Computed properties of Hf2Br5Cl (Amm2)

Hf2Br5Cl was modelled from Zr2Br5Cl (Amm2) by replacing Zr by Hf.

How was it computed?
r2SCAN+D3(BJ): meta-GGA DFT, gave the structure
HSE06+D3(BJ): hybrid DFT, relaxed for itself
rVV10: plane-wave DFT, relaxed for itself

Computing times, on virtual CPUs of a shared AMD EPYC server
Method | k-points | One run
r2SCAN+D3(BJ) | 6×7×7 | 2.1 min on 1 CPU
rVV10 | 6×7×7 | 82 s on 1 CPU
r2SCAN | 6×7×7 | 93 s on 1 CPU
HISS | 4×4×4 | 98 s on 2 CPUs
HSE06+D3(BJ) | 3×3×3 | 79 s on 1 CPU
One run is the wall time to compute the 8-atom cell from scratch, at fixed geometry with those k-points, plus any analysis of its bands, orbitals and charges, which differs between methods. Semilocal runs correct the energies, forces and stresses of HSE06+D3(BJ) for a coarse k-mesh, and a single run's time leaves them out.

The formation energy's elemental references include the Br2 molecule. HSE06+D3(BJ): In tests on layered crystals, this functional made a layer's own lattice about 1% too small, and put the layers about 3% too close. The HSE06+D3(BJ) k-mesh is coarse, which can put its gap about 0.05 eV off. The density of states is a broadened average over interpolated bands, and can be 20% or more from the value at the Fermi level itself. A review of the runs doubts the bulk modulus and shear modulus from rVV10, as this method may have relaxed the cell to another structure than the given one.

What does the calculation predict?
Band gap (eV): r2SCAN+D3(BJ) gives 0.22, HSE06+D3(BJ) gives 0.68, rVV10 gives 0.00
Formation energy (eV/atom): r2SCAN+D3(BJ) gives −1.758, HSE06+D3(BJ) gives −1.706, rVV10 gives −1.611
Volume per atom (Å³): r2SCAN+D3(BJ) gives 30.05, HSE06+D3(BJ) gives 28.69, rVV10 gives 29.44
Bulk modulus (GPa): r2SCAN+D3(BJ) gives 14, rVV10 gives 19
Density of states at E_F (states/eV per atom): rVV10 gives 0.48
Shear modulus (GPa): r2SCAN+D3(BJ) gives 9, rVV10 gives 11

The hybrid HISS in a DFT program disagrees on the band gap, giving 1.06 eV.

What is known of its stability?
At 0 K, rVV10 finds no imaginary vibration at the zone centre.

Where are the atoms?
The crystal is orthorhombic (Amm2). Its primitive cell in POSCAR format:
Hf2Br5Cl
1.0
6.132 0 0
0 5.8652 3.3418
0 -5.8652 3.3418
Cl Br Hf
1 5 2
Direct
0.5 0.2984 0.2984
0 0.6724 0.6724
0 0.3331 0.0103
0 0.0103 0.3331
0.5 0.9998 0.68
0.5 0.68 0.9998
0.7602 0.0015 0.0015
0.2398 0.0015 0.0015